Relaxed structures: Rb3BiS4

In Rb3BiS4, a fraction x of the Bi atoms was replaced by As. Every composition used one cell of 16 atoms with 2 of these sites, and the atoms and the lattice relaxed.

Rb3BiS4 (I-43m), relaxed in HSE06 (our DFT code):
{"group": "I-43m", "cell": {"a": 8.172}, "sites": [["Bi", "2a", 0, 0, 0], ["Rb", "6b", 0, 0, 0.5], ["S", "8c", 0.173, 0.173, 0.827]]}

Rb3BiS4 (I-43m), relaxed in PBEsol (our DFT code):
{"group": "I-43m", "cell": {"a": 7.987}, "sites": [["Bi", "2a", 0, 0, 0], ["Rb", "6b", 0, 0, 0.5], ["S", "8c", 0.1785, 0.1785, 0.8215]]}

Rb3BiS4 (I-43m), relaxed in r2SCAN (our DFT code):
{"group": "I-43m", "cell": {"a": 8.096}, "sites": [["Bi", "2a", 0, 0, 0], ["Rb", "6b", 0, 0, 0.5], ["S", "8c", 0.1761, 0.1761, 0.8239]]}

Rb3BiS4 (I-43m), relaxed in revTPSS (VASP):
{"group": "I-43m", "cell": {"a": 8.158}, "sites": [["Bi", "2a", 0, 0, 0], ["Rb", "6b", 0, 0, 0.5], ["S", "8c", 0.1755, 0.1755, 0.8245]]}

Rb6BiAsS8 (P-43m), unstable to distortion according to a learned potential, relaxed in PBEsol (our DFT code):
{"group": "P-43m", "cell": {"a": 7.943}, "sites": [["As", "1a", 0, 0, 0], ["Bi", "1b", 0.5, 0.5, 0.5], ["Rb", "3c", 0, 0.5, 0.5], ["Rb", "3d", 0, 0, 0.5], ["S", "4e", 0.1596, 0.1596, 0.8404], ["S", "4e", 0.3205, 0.3205, 0.3205]]}

Rb6BiAsS8 (P-43m), unstable to distortion according to a learned potential, relaxed in r2SCAN (our DFT code):
{"group": "P-43m", "cell": {"a": 8.045}, "sites": [["As", "1a", 0, 0, 0], ["Bi", "1b", 0.5, 0.5, 0.5], ["Rb", "3c", 0, 0.5, 0.5], ["Rb", "3d", 0, 0, 0.5], ["S", "4e", 0.1573, 0.1573, 0.8427], ["S", "4e", 0.3229, 0.3229, 0.3229]]}

Rb6BiAsS8 (P-43m), unstable to distortion according to a learned potential, relaxed in revTPSS (VASP):
{"group": "P-43m", "cell": {"a": 8.112}, "sites": [["As", "1a", 0, 0, 0], ["Bi", "1b", 0.5, 0.5, 0.5], ["Rb", "3c", 0, 0.5, 0.5], ["Rb", "3d", 0, 0, 0.5], ["S", "4e", 0.1568, 0.1568, 0.8432], ["S", "4e", 0.3235, 0.3235, 0.3235]]}

Rb3AsS4 (I-43m), relaxed in PBEsol (our DFT code):
{"group": "I-43m", "cell": {"a": 7.895}, "sites": [["As", "2a", 0, 0, 0], ["Rb", "6b", 0, 0, 0.5], ["S", "8c", 0.1605, 0.1605, 0.8395]]}

Rb3AsS4 (I-43m), relaxed in r2SCAN (our DFT code):
{"group": "I-43m", "cell": {"a": 7.989}, "sites": [["As", "2a", 0, 0, 0], ["Rb", "6b", 0, 0, 0.5], ["S", "8c", 0.1583, 0.1583, 0.8417]]}

Rb3AsS4 (I-43m), relaxed in revTPSS (VASP):
{"group": "I-43m", "cell": {"a": 8.06}, "sites": [["As", "2a", 0, 0, 0], ["Rb", "6b", 0, 0, 0.5], ["S", "8c", 0.1578, 0.1578, 0.8422]]}
